Ti3Ni2Au3 (P-62m)

The starting structure is a calculated one from the Alexandria database (agm005578485).

Method
Structure relaxed by r2SCAN in our DFT code. Relaxed separately: the hybrid HSE06 (our DFT code), PBEsol (our DFT code) and the machine-learned potential MACE-MPA-0.

Computing times, on virtual CPUs of a shared AMD EPYC server
Method | k-points | One run
r2SCAN (our DFT code) | 7×7×13 | 88 s on 1 CPU
r2SCAN (GPAW) | 7×7×13 | not given
PBEsol (our DFT code) | 7×7×13 | 58 s on 1 CPU
r2SCAN+rVV10 (our DFT code) | 7×7×13 | 50 s on 1 CPU
HSE06 (our DFT code) | 6×6×11 | 62 s on 8 CPUs
MACE-MPA-0 | n/a | under 1 s on 1 CPU
PBEsol+DMFT (w2dynamics) | 14×8×8 | not given
One run is the wall time to compute the 8-atom cell from scratch, at fixed geometry with those k-points, plus any analysis of its bands, orbitals and charges, which differs between methods. DMFT's k-points and times are for primitive cells, which can have fewer atoms, and one run covers its bands and all the iterations of its loop.

The properties listed below are for a state with no moment on Ni. HSE06 tends to make a metal's bands too wide and its moments too large, so a GGA is often nearer to measurement. The density of states is a broadened average over interpolated bands, and can be 20% or more from the value at the Fermi level itself.

Structure
The crystal is hexagonal (P-62m). Its primitive cell in extended XYZ format, in Å:
8
Lattice="6.7653 0 0 -3.3827 5.8589 0 0 0 3.067" pbc="T T T"
Ti 2.806 0 0
Ti 1.98 3.429 0
Ti -1.403 2.43 0
Ni 0 3.906 1.533
Ni 3.383 1.953 1.533
Au 5.114 0 1.533
Au 0.825 1.43 1.533
Au -2.557 4.429 1.533

Properties
Formation energy (eV/atom): r2SCAN gives −0.463, HSE06 gives −0.415, PBEsol gives −0.477, MACE-MPA-0 gives −0.443
Volume per atom (Å³): r2SCAN gives 15.20, HSE06 gives 15.09, PBEsol gives 14.89, MACE-MPA-0 gives 15.55
Bulk modulus (GPa): PBEsol gives 172, MACE-MPA-0 gives 140
Density of states at E_F (states/eV per atom): r2SCAN gives 0.66, HSE06 gives 0.37, PBEsol gives 0.81
Shear modulus (GPa): PBEsol gives 65, MACE-MPA-0 gives 51
Debye temperature from elasticity (K): PBEsol gives 317, MACE-MPA-0 gives 283
Highest phonon at Γ (cm⁻¹): PBEsol gives 250, MACE-MPA-0 gives 212

It has no band gap in r2SCAN. It has none in HSE06 either. The force field EAM disagrees on the shear modulus, giving 34 GPa. Dynamical mean-field theory (PBEsol+DMFT in w2dynamics; U = 8.5 eV and J = 0.93 eV on Ni d; U = 3.7 eV and J = 0.57 eV on Ti d) describes the paramagnet at 600 K. Such results depend on U and J. The paramagnet is a Fermi liquid. It has a mass enhancement of 1.2 and no large unscreened d moment.

Stability
At 0 K, PBEsol finds an imaginary vibration in a supercell of 128 atoms, which may only come from too few k-points.